HfTi3C2Se2 (P3m1)

The starting structure is a calculated one from the Open Quantum Materials Database.

How was it computed?
Structure relaxed by r2SCAN in the program VASP. Also run on that structure: RPA@r2SCAN (VASP). Relaxed separately: PBEsol (GPAW) and the machine-learned potential PET-OMat-S.

Computing times, on virtual CPUs of a shared AMD EPYC server
Method | k-points | One run
r2SCAN (VASP) | 14×14×4 | not given
r2SCAN (GPAW) | 14×14×4 | 4 min on 8 CPUs
PBEsol (GPAW) | 14×14×4 | 2.3 min on 4 CPUs
LAK (VASP) | 14×14×4 | not given
MS-PBEl (VASP) | 14×14×4 | not given
HSE06 (VASP) | 8×8×2 | not given
HSE12s (VASP) | 8×8×2 | not given
RPA@r2SCAN (VASP) | n/a | not given
PET-OMat-S | n/a | under 1 s on 1 CPU
One run is the wall time to compute the 8-atom cell from scratch, at fixed geometry with those k-points, plus any analysis of its bands, orbitals and charges, which differs between methods. The RPA's time for a cell covers about twenty starts of its program, on the primitive cell and several k-meshes, which count as one run.

The formation energy's elemental references include diamond-cubic C. The RPA's numerical error is about 5 meV per atom in a crystal with a clear gap and 15 in one without, or at times three times that, so it doesn't resolve smaller differences.

Where are the atoms?
The crystal is trigonal (P3m1). Its primitive cell in fractional coordinates:
a, b, c = 3.317, 3.317, 11.815 Å; α, β, γ = 90°, 90°, 120°
C 0.6667 0.3333 0.4091
C 0.6667 0.3333 0.8984
Ti 0 0 0.319
Ti 0.3333 0.6667 0.5001
Ti 0.3333 0.6667 0.8062
Se 0 0 0.6536
Se 0.3333 0.6667 0.1647
Hf 0 0 0.0001

Hf has 3 C at 2.26 and 3 Se at 2.73 Å; Ti has 3 C at 2.19 to 2.20 and 3 Se at 2.63 to 2.64 Å.

What does the calculation predict?
Property | Method and value
Formation energy (eV/atom) | r2SCAN gives −1.269, PBEsol gives −1.183, RPA@r2SCAN gives −1.199, PET-OMat-S gives −1.102
Volume per atom (Å³) | r2SCAN gives 14.07, PBEsol gives 13.69, PET-OMat-S gives 14.17
Bulk modulus (GPa) | PET-OMat-S gives 155

It has no band gap in r2SCAN.

What is known of its stability?
At 0 K, PET-OMat-S finds no imaginary vibration in a supercell of 32 atoms.